NbV4Ru (Amm2)

This crystal was derived from Nb5Ru (Cmmm) by replacing 80% of the Nb by V in an ordered pattern.

Structure relaxed by r2SCAN in the program VASP. Relaxed separately: the machine-learned potential PET-OMAD-S.

Computing times, on virtual CPUs of a shared Intel Xeon server
Method | k-points | One run
r2SCAN (VASP) | 8×8×11 | 3.7 min on 4 CPUs
OFR2 (VASP) | 8×8×11 | 51 s on 8 CPUs
PET-OMAD-S | n/a | under 1 s on 1 CPU
One run is the wall time to compute the 6-atom cell from scratch, at fixed geometry with those k-points, plus any analysis of its bands, orbitals and charges, which differs between methods.

Optical values are for the mean permittivity over polarisations, from direct transitions, broadened by 0.1 eV or more, and lack excitons, local fields and phonons. They have a k-mesh of their own (14×14×18), which can leave them a few per cent off. Free electrons have Gaussian fillings of 0.2 eV here, and an assumed damping of 0.1 eV. In tests on known metals, the reflectance of orange or red light was typically 5 points off, but up to 30 in coloured ones such as copper and gold. In tests on known crystals, the index and extinction at 193 nm were typically 0.1 off, and at times 0.6. The density of states is a broadened average over interpolated bands, and can be 20% or more from the value at the Fermi level itself.

The crystal is orthorhombic (Amm2). Its primitive cell in extended XYZ format, in Å:
6
Lattice="0 2.1725 -6.4096 0 2.1725 6.4096 3.0185 0 0" pbc="T T T"
V 0 2.172 6.336
V 0 2.172 -2.062
V 0 2.172 2.135
V 1.509 2.172 4.3
Nb 1.509 2.172 -4.27
Ru 1.509 2.172 -0.028

At 0 K, PET-OMAD-S finds no imaginary vibration in a supercell of 12 atoms. Its r2SCAN energy of mixing from Nb5Ru and V5Ru in the Cmmm structure is +41 meV/atom.

Property | r2SCAN | PET-OMAD-S
Formation energy (eV/atom) | −0.192 | −0.159
Volume per atom (Å³) | 14.01 | 13.68
Reflectance at 589 nm (%) | 62.8 | n/a
Refractive index at 589 nm | 3.44 | n/a
Extinction coefficient at 193 nm | 2.65 | n/a
Bulk modulus (GPa) | n/a | 193
Density of states within 0.4 eV of E_F (states/eV per atom) | 0.97 | n/a

It has no band gap in r2SCAN, and the states at the Fermi level are mainly V d.